Relaxed structures: Si3CO8

Biaxial strain was applied to Si3CO8 in the (001) plane. Positive strain is tensile. Indices refer to the conventional cell of the ordered crystal (C2). On the tetragonal axes of the simpler crystal in which C and Si aren't told apart, (001) is of the type {001}. The atoms and the rest of the lattice relaxed, so that the only stress is the imposed one.

Si3CO8 (C2), -1.5% biaxial strain in the (001) plane, relaxed in PBEsol:
{"group": "C2", "cell": {"a": 6.47, "b": 6.462, "c": 6.538, "beta": 90.38}, "sites": [["C", "2b", 0, 0.6815, 0.5], ["O", "4c", 0.0326, 0.1889, 0.2113], ["O", "4c", 0.0362, 0.8011, 0.3283], ["O", "4c", 0.1696, 0.5541, 0.5346], ["O", "4c", 0.1993, 0.458, 0.9463], ["Si", "2a", 0, 0.317, 0], ["Si", "4c", 0.1843, 0.9987, 0.269]]}

Si3CO8 (C2), -0.75% biaxial strain in the (001) plane, relaxed in PBEsol:
{"group": "C2", "cell": {"a": 6.519, "b": 6.511, "c": 6.529, "beta": 90.35}, "sites": [["C", "2b", 0, 0.6837, 0.5], ["O", "4c", 0.0348, 0.1868, 0.2103], ["O", "4c", 0.0385, 0.8028, 0.3289], ["O", "4c", 0.168, 0.5569, 0.536], ["O", "4c", 0.1973, 0.4554, 0.9452], ["Si", "2a", 0, 0.3151, 0], ["Si", "4c", 0.1859, 0.9987, 0.2691]]}

Si3CO8 (C2), +0.75% biaxial strain in the (001) plane, relaxed in PBEsol:
{"group": "C2", "cell": {"a": 6.618, "b": 6.61, "c": 6.515, "beta": 90.29}, "sites": [["C", "2b", 0, 0.6882, 0.5], ["O", "4c", 0.0395, 0.1826, 0.2082], ["O", "4c", 0.0431, 0.8062, 0.3303], ["O", "4c", 0.1648, 0.5626, 0.5391], ["O", "4c", 0.1934, 0.4501, 0.9429], ["Si", "2a", 0, 0.3113, 0], ["Si", "4c", 0.1894, 0.9987, 0.2692]]}

Si3CO8 (C2), +1.5% biaxial strain in the (001) plane, relaxed in PBEsol:
{"group": "C2", "cell": {"a": 6.667, "b": 6.659, "c": 6.508, "beta": 90.25}, "sites": [["C", "2b", 0, 0.6905, 0.5], ["O", "4c", 0.0419, 0.1806, 0.2071], ["O", "4c", 0.0455, 0.808, 0.331], ["O", "4c", 0.1632, 0.5655, 0.5407], ["O", "4c", 0.1914, 0.4473, 0.9415], ["Si", "2a", 0, 0.3094, 0], ["Si", "4c", 0.1911, 0.9988, 0.2694]]}

Si3CO8 (C2), +1.5% biaxial strain in the (001) plane, other dimensions held, relaxed in PBEsol:
{"group": "C2", "cell": {"a": 6.667, "b": 6.659, "c": 6.519, "beta": 90.32}, "sites": [["C", "2b", 0, 0.6907, 0.5], ["O", "4c", 0.0423, 0.1805, 0.2068], ["O", "4c", 0.0455, 0.8081, 0.3313], ["O", "4c", 0.1632, 0.5657, 0.5409], ["O", "4c", 0.1913, 0.4471, 0.9411], ["Si", "2a", 0, 0.3092, 0], ["Si", "4c", 0.1913, 0.9987, 0.2694]]}
